Relaxed structures: Ge2SnCl7F

In Ge2SnCl7F, every Sn atom was replaced by Ti, Hf or Pb. Each began in the structure of Ge2SnCl7F, and the atoms and the lattice relaxed within its symmetry.

Ge2SnCl7F (Cm), relaxed in rev-vdW-DF2 (VASP):
{"group": "Cm", "cell": {"a": 11.151, "b": 8.761, "c": 6.092, "beta": 108.9}, "sites": [["Cl", "2a", 0.0982, 0.5, 0.8188], ["Cl", "2a", 0.113, 0, 0.7363], ["Cl", "2a", 0.4195, 0, 0.1869], ["Cl", "4b", 0.1333, 0.1926, 0.2592], ["Cl", "4b", 0.3527, 0.3061, 0.7593], ["F", "2a", 0.3696, 0.5, 0.2037], ["Ge", "2a", 0.1776, 0.5, 0.2224], ["Ge", "2a", 0.3568, 0, 0.7853], ["Sn", "2a", 0.4933, 0.5, 0.0095]]}

Ge2TiCl7F (Cm), unstable to distortion according to a learned potential, relaxed in rev-vdW-DF2 (VASP):
{"group": "Cm", "cell": {"a": 11.148, "b": 8.6, "c": 5.968, "beta": 109.85}, "sites": [["Cl", "2a", 0.0969, 0.5, 0.8261], ["Cl", "2a", 0.1133, 0, 0.7441], ["Cl", "2a", 0.4174, 0, 0.1896], ["Cl", "4b", 0.1368, 0.1876, 0.2447], ["Cl", "4b", 0.3635, 0.3111, 0.7634], ["F", "2a", 0.3942, 0.5, 0.2094], ["Ge", "2a", 0.1493, 0.5, 0.2345], ["Ge", "2a", 0.3372, 0, 0.7588], ["Ti", "2a", 0.4912, 0.5, 0.0212]]}

Ge2HfCl7F (Cm), unstable to distortion according to a learned potential, relaxed in rev-vdW-DF2 (VASP):
{"group": "Cm", "cell": {"a": 11.223, "b": 8.783, "c": 6.003, "beta": 108.02}, "sites": [["Cl", "2a", 0.1001, 0.5, 0.8289], ["Cl", "2a", 0.1188, 0, 0.7408], ["Cl", "2a", 0.4159, 0, 0.1844], ["Cl", "4b", 0.1362, 0.1928, 0.2496], ["Cl", "4b", 0.361, 0.3065, 0.758], ["F", "2a", 0.3812, 0.5, 0.2136], ["Ge", "2a", 0.1499, 0.5, 0.2347], ["Ge", "2a", 0.3489, 0, 0.7626], ["Hf", "2a", 0.4909, 0.5, 0.0199]]}

Ge2PbCl7F (Cm), unstable to distortion according to a learned potential, relaxed in rev-vdW-DF2 (VASP):
{"group": "Cm", "cell": {"a": 11.037, "b": 8.935, "c": 6.439, "beta": 97.97}, "sites": [["Cl", "2a", 0.128, 0.5, 0.883], ["Cl", "2a", 0.3228, 0, 0.0842], ["Cl", "2a", 0.3649, 0.5, 0.2926], ["Cl", "4b", 0.0996, 0.3045, 0.349], ["Cl", "4b", 0.3898, 0.2939, 0.7476], ["F", "2a", 0.1598, 0, 0.6631], ["Ge", "2a", 0.1691, 0.5, 0.216], ["Ge", "2a", 0.3392, 0, 0.7256], ["Pb", "2a", 0.0372, 0, 0.9423]]}

Ge2PbCl7F (Cm), held on the lattice of Ge2SnCl7F, relaxed in r2SCAN+rVV10 (VASP):
{"group": "Cm", "cell": {"a": 11.116, "b": 8.731, "c": 6.05, "beta": 109.09}, "sites": [["Cl", "2a", 0.1037, 0, 0.6193], ["Cl", "2a", 0.1154, 0.5, 0.7983], ["Cl", "2a", 0.3375, 0, 0.1528], ["Cl", "4b", 0.1373, 0.3059, 0.3143], ["Cl", "4b", 0.3757, 0.2929, 0.797], ["F", "2a", 0.3545, 0.5, 0.2427], ["Ge", "2a", 0.1899, 0.5, 0.163], ["Ge", "2a", 0.333, 0, 0.7663], ["Pb", "2a", 0.0402, 0, 0.035]]}

Ge2PbCl7F (Cm), held on the lattice of Ge2SnCl7F, relaxed in rev-vdW-DF2 (VASP):
{"group": "Cm", "cell": {"a": 11.148, "b": 8.76, "c": 6.088, "beta": 108.86}, "sites": [["Cl", "2a", 0.1058, 0, 0.6131], ["Cl", "2a", 0.1178, 0.5, 0.802], ["Cl", "2a", 0.3345, 0, 0.1591], ["Cl", "4b", 0.133, 0.3052, 0.3171], ["Cl", "4b", 0.3769, 0.2929, 0.7883], ["F", "2a", 0.3543, 0.5, 0.2475], ["Ge", "2a", 0.1889, 0.5, 0.1681], ["Ge", "2a", 0.337, 0, 0.7716], ["Pb", "2a", 0.0417, 0, 0.0279]]}
